Relaxed structures: CaS

Shear strain was applied to CaS between [110] and [001]. The strain is the decrease of the right angle between them, in hundredths of a radian. Only the atoms relaxed in the strained cells.

CaS (Fm-3m), +2.25% shear strain between [110] and [001], relaxed in PBE (GPAW):
{"group": "C2/m", "cell": {"a": 6.928, "b": 4.043, "c": 4.043, "beta": 124.4}, "sites": [["Ca", "2a", 0, 0, 0], ["S", "2d", 0, 0.5, 0.5]]}

CaS (Fm-3m), +4.5% shear strain between [110] and [001], relaxed in PBE (GPAW):
{"group": "C2/m", "cell": {"a": 6.854, "b": 4.043, "c": 4.044, "beta": 123.54}, "sites": [["Ca", "2a", 0, 0, 0], ["S", "2d", 0, 0.5, 0.5]]}

CaS (Fm-3m), +6.75% shear strain between [110] and [001], relaxed in PBE (GPAW):
{"group": "C2/m", "cell": {"a": 6.78, "b": 4.043, "c": 4.045, "beta": 122.67}, "sites": [["Ca", "2a", 0, 0, 0], ["S", "2d", 0, 0.5, 0.5]]}
